Hf2ZrPt (P4/mmm)

This crystal was derived from Hf2ZrRh (P4/mmm) by replacing Rh by Pt.

How was it computed?
Structure relaxed by r2SCAN in our DFT code. Relaxed separately: PBEsol (our DFT code).

Computing times, on virtual CPUs of a shared AMD EPYC server
Method | k-points | One run
r2SCAN (our DFT code) | 11×11×5 | 35 s on 1 CPU
PBEsol (our DFT code) | 11×11×5 | 21 s on 1 CPU
rSCAN (VASP) | 11×11×5 | not given
HSE06 (our DFT code) | 9×9×4 | 47 s on 4 CPUs
One run is the wall time to compute the 4-atom cell from scratch, at fixed geometry with those k-points, plus any analysis of its bands, orbitals and charges, which differs between methods.

The plasma energy is the unscreened one, from the bands' slopes on the Fermi surface, which was sampled on a fine grid of its own, and not on the k-mesh. It is not the plasmon's energy, which is shifted by transitions between bands. Among metals that have been measured, Drude fits to optical data mostly come within 10% of such values for simple and noble metals. They are up to about 40% lower for transition metals and their compounds, and lower still for strongly correlated ones. The mean over directions is a root mean square. Spin-orbit coupling can matter with Hf and Pt: in tests on metals with 5d elements, it lowered the plasma energy by 5% typically and 17% at most. The resistivity is only the part that phonons cause in a perfect, ordered crystal, by the Boltzmann equation with harmonic phonons and no thermal expansion. In tests, half of 74 compounds measured 1.1 to 2 times r2SCAN's value, or 1.2 to 2.1 times PBEsol's, in part from their defects. A quarter measured more, carbides often several times as much, and a few about a third less than was computed. Spin-orbit coupling is left out, and can matter with Hf or Pt: in tests with Ta, W, Re, Ir and Pt, leaving it out put the resistivity 4 to 36% low. The mean over directions is the inverse of the mean conductivity, and is near a polycrystal's value.

Where are the atoms?
The crystal is tetragonal (P4/mmm). Its primitive cell in POSCAR format:
Hf2ZrPt
1.0
3.323 0 0
0 3.323 0
0 0 7.3034
Zr Pt Hf
1 1 2
Direct
0.5 0.5 0
0.5 0.5 0.5
0 0 0.2772
0 0 0.7228

What is known of its stability?
At 0 K, r2SCAN finds no imaginary vibration in a supercell of 128 atoms.

What does the calculation predict?
Method | Formation energy (eV/atom) | Volume per atom (Å³) | Resistivity from phonons at 300 K (mean over directions), in μΩ cm | Drude plasma energy (mean over directions), in eV
r2SCAN | −0.572 | 20.16 | 42.7 | 4.19
PBEsol | −0.550 | 19.60 | 35.6 | 4.32

It has no band gap in r2SCAN, and the states at the Fermi level are mainly Hf d and Zr d. It has none in HSE06 either. The machine-learned potential SevenNet-0 has no result, as it relaxes the crystal to another structure.